Relaxed structures: Pt3PdSi2

One point defect at a time was put into Pt3PdSi2: Pd vacancy (site 1 of 2); Si-on-Pd antisite (site 1 of 2); Pd-on-Pt antisite (site 1 of 4). The perfect cell has 36 atoms. Its lattice was held, and the atoms relaxed.

A neutral Pd vacancy (site 1 of 2) in Pt3PdSi2 (Amm2), 36-atom cell, relaxed in PBEsol (VASP):
{"group": "Pmm2", "cell": {"a": 7.168, "b": 11.152, "c": 6.431}, "sites": [["Pd", "1d", 0.5, 0.5, 0.8927], ["Pd", "2g", 0, 0.1951, 0.8078], ["Pd", "2g", 0, 0.3026, 0.3053], ["Pt", "1a", 0, 0, 0.3869], ["Pt", "1b", 0, 0.5, 0.8945], ["Pt", "2e", 0.2461, 0, 0.7261], ["Pt", "2f", 0.2495, 0.5, 0.2339], ["Pt", "2h", 0.5, 0.1873, 0.7841], ["Pt", "2h", 0.5, 0.3024, 0.3078], ["Pt", "4i", 0.2493, 0.3654, 0.6384], ["Pt", "4i", 0.2566, 0.1322, 0.1342], ["Si", "1a", 0, 0, 0.0027], ["Si", "1b", 0, 0.5, 0.5034], ["Si", "1c", 0.5, 0, 0.9988], ["Si", "1d", 0.5, 0.5, 0.5016], ["Si", "4i", 0.2495, 0.1673, 0.4987], ["Si", "4i", 0.2535, 0.3324, 0.0032]]}

A neutral Si-on-Pd antisite (site 1 of 2) in Pt3PdSi2 (Amm2), 36-atom cell, relaxed in PBEsol (VASP):
{"group": "Pmm2", "cell": {"a": 7.168, "b": 11.152, "c": 6.431}, "sites": [["Pd", "1d", 0.5, 0.5, 0.8909], ["Pd", "2g", 0, 0.1996, 0.8289], ["Pd", "2g", 0, 0.3019, 0.3019], ["Pt", "1a", 0, 0, 0.3827], ["Pt", "1b", 0, 0.5, 0.8946], ["Pt", "2e", 0.2383, 0, 0.7214], ["Pt", "2f", 0.2481, 0.5, 0.2324], ["Pt", "2h", 0.5, 0.1933, 0.7923], ["Pt", "2h", 0.5, 0.3057, 0.3062], ["Pt", "4i", 0.2484, 0.3668, 0.6373], ["Pt", "4i", 0.2643, 0.1302, 0.1413], ["Si", "1a", 0, 0, 0.0027], ["Si", "1b", 0, 0.5, 0.5016], ["Si", "1c", 0.5, 0, 0.3611], ["Si", "1c", 0.5, 0, 0.9577], ["Si", "1d", 0.5, 0.5, 0.5004], ["Si", "4i", 0.2355, 0.1715, 0.5035], ["Si", "4i", 0.2566, 0.3328, 0.0034]]}

A neutral Pd-on-Pt antisite (site 1 of 4) in Pt3PdSi2 (Amm2), 36-atom cell, relaxed in PBEsol (VASP):
36
Lattice="0 0 -6.431 -7.1677 0 0 0 11.1522 0" pbc="T T T"
Si -3.588 0 -6.421
Si -1.812 3.714 -6.427
Si -1.812 7.438 -6.427
Pt -7.164 5.576 -5.706
Pd -3.584 5.576 -5.729
Pd -0.004 2.198 -5.21
Pd -0.004 8.954 -5.21
Pt -3.573 2.104 -5.103
Pt -3.573 9.048 -5.103
Pt -5.436 0 -4.709
Pd -1.734 0 -4.728
Pt -5.356 4.067 -4.084
Pt -1.809 4.069 -4.081
Pt -5.356 7.085 -4.084
Pt -1.809 7.084 -4.081
Si -1.804 1.85 -3.219
Si -5.365 1.854 -3.228
Si -3.582 5.576 -3.193
Si 0 5.576 -3.237
Si -5.365 9.298 -3.228
Si -1.804 9.303 -3.219
Pd -3.563 0 -2.54
Pt -0.03 0 -2.517
Pd -0.002 3.372 -1.99
Pd -0.002 7.78 -1.99
Pt -3.58 3.453 -1.898
Pt -3.58 7.7 -1.898
Pt -5.423 5.576 -1.485
Pt -1.741 5.576 -1.476
Pt -5.355 1.504 -0.882
Pt -1.812 1.504 -0.86
Pt -5.355 9.648 -0.882
Pt -1.812 9.649 -0.86
Si -7.163 0 -0.047
Si -5.365 3.717 -0.003
Si -5.365 7.435 -0.003
